Relaxed structures: HfZrO4

Films of HfZrO4 with (100) faces were cut to different thicknesses. Each has the bulk's composition, and bare surfaces. Indices refer to the conventional cell of the ordered crystal (Pmmn). On the tetragonal axes of the simpler crystal in which Zr and Hf aren't told apart, (100) is of the type {100}. The in-plane lattice was held at the bulk's, and all atoms relaxed.

The (100) surface of HfZrO4 (Pmmn), 3.6 Å film, relaxed in PBEsol (Quantum ESPRESSO):
12
Lattice="10.3221 0 0 0 3.5747 0 0 0 14.7845" pbc="T T F"
O 2.485 1.787 6.438
O 5.244 1.787 6.444
O 0.091 1.787 6.455
O 7.662 1.787 6.461
Hf 1.286 0 6.904
Zr 6.455 0 6.917
Zr 3.867 1.787 7.868
Hf 9.036 1.787 7.88
O 2.66 0 8.323
O 5.079 0 8.341
O 7.838 0 8.346
O 10.231 0 8.329

The (100) surface of HfZrO4 (Pmmn), 5.4 Å film, relaxed in PBEsol (Quantum ESPRESSO):
18
Lattice="10.3221 0 0 0 3.5747 0 0 0 16.569" pbc="T T F"
O 0.226 1.787 6.423
O 5.388 1.787 6.392
O 2.674 1.787 6.551
O 7.846 1.787 6.553
Hf 1.289 0 6.674
Zr 6.461 0 6.656
O 2.512 0 8.284
O 5.114 0 8.284
O 7.705 0 8.284
O 10.271 0 8.284
Zr 3.806 1.787 8.284
Hf 8.967 1.787 8.284
Hf 1.289 0 9.895
Zr 6.461 0 9.913
O 2.674 1.787 10.018
O 7.846 1.787 10.016
O 0.226 1.787 10.146
O 5.388 1.787 10.177

The (100) surface of HfZrO4 (Pmmn), 7.1 Å film, relaxed in PBEsol (Quantum ESPRESSO):
24
Lattice="10.3221 0 0 0 3.5747 0 0 0 18.3534" pbc="T T F"
O 4.788 1.787 6.326
O 2.028 1.787 6.392
O 7.207 1.787 6.413
O 9.951 1.787 6.365
Hf 0.759 0 6.765
Zr 5.94 0 6.751
Zr 3.401 1.787 7.845
Hf 8.56 1.787 7.883
O 4.519 0 8.149
O 9.668 0 8.162
O 2.03 0 8.317
O 7.205 0 8.328
O 3.117 1.787 10.025
O 8.293 1.787 10.036
O 0.654 1.787 10.192
O 5.803 1.787 10.205
Hf 1.762 0 10.471
Zr 6.921 0 10.508
Zr 4.382 1.787 11.602
Hf 9.563 1.787 11.589
O 3.115 0 11.941
O 0.371 0 11.988
O 5.534 0 12.028
O 8.294 0 11.961
